Relaxed structures: CuInSe2

One point defect at a time was put into CuInSe2: In vacancy; Cu-on-In antisite; Se-on-In antisite. The perfect cell has 32 atoms. Its lattice was held, and the atoms relaxed.

A neutral Cu-on-In antisite in CuInSe2 (I-42d), 32-atom cell, spin-polarized, relaxed in PBE (Quantum ESPRESSO):
{"group": "I-4", "cell": {"a": 8.291, "c": 23.596}, "sites": [["Cu", "2b", 0, 0, 0.5], ["Cu", "4e", 0, 0, 0.2489], ["Cu", "4f", 0, 0.5, 0.0035], ["Cu", "8g", 0.2423, 0.7497, 0.3773], ["In", "2a", 0, 0, 0], ["In", "2c", 0, 0.5, 0.25], ["In", "2d", 0, 0.5, 0.75], ["In", "8g", 0.2394, 0.2483, 0.3784], ["Se", "8g", 0.0146, 0.7329, 0.9377], ["Se", "8g", 0.0147, 0.2356, 0.1858], ["Se", "8g", 0.0162, 0.2329, 0.6871], ["Se", "8g", 0.0185, 0.751, 0.4432]]}

A neutral Se-on-In antisite in CuInSe2 (I-42d), 32-atom cell, spin-polarized, relaxed in PBE (Quantum ESPRESSO):
32
Lattice="-5.8625 -5.8625 0 -5.8625 5.8625 0 0 -5.8625 -11.7978" pbc="T T T"
In -2.964 -8.812 -11.789
In -2.952 -2.954 -11.795
Cu -5.876 -0.015 -11.759
Se -7.163 -7.3 -10.378
Se -10.473 -4.4 -10.292
Se -4.596 -4.422 -10.314
Se -7.173 -1.489 -10.302
Cu -5.934 -8.746 -8.874
In -8.82 -5.898 -8.836
In -2.951 -5.883 -8.814
Cu -5.908 -2.991 -8.836
Se -4.415 -7.543 -7.358
Se -1.558 -4.115 -7.422
Se -4.381 -1.756 -7.403
Se -7.37 -4.246 -7.343
Se -5.429 0.372 -6.343
In -5.866 -5.879 -5.887
Cu -2.996 -2.984 -5.846
Cu -8.755 -2.881 -5.794
Se -4.26 -4.433 -4.36
Se -1.657 -1.496 -4.414
Se -7.505 -1.404 -4.448
Se -4.113 1.489 -4.366
In -5.97 -2.896 -2.999
Cu -8.783 -0.101 -2.934
Cu -2.921 -0.025 -2.904
In -5.876 2.891 -2.95
Se -4.421 -1.315 -1.487
Se -7.36 1.264 -1.469
Se -7.331 -4.596 -1.446
Se -10.302 -1.306 -1.448
Cu -5.852 0.006 -0.032
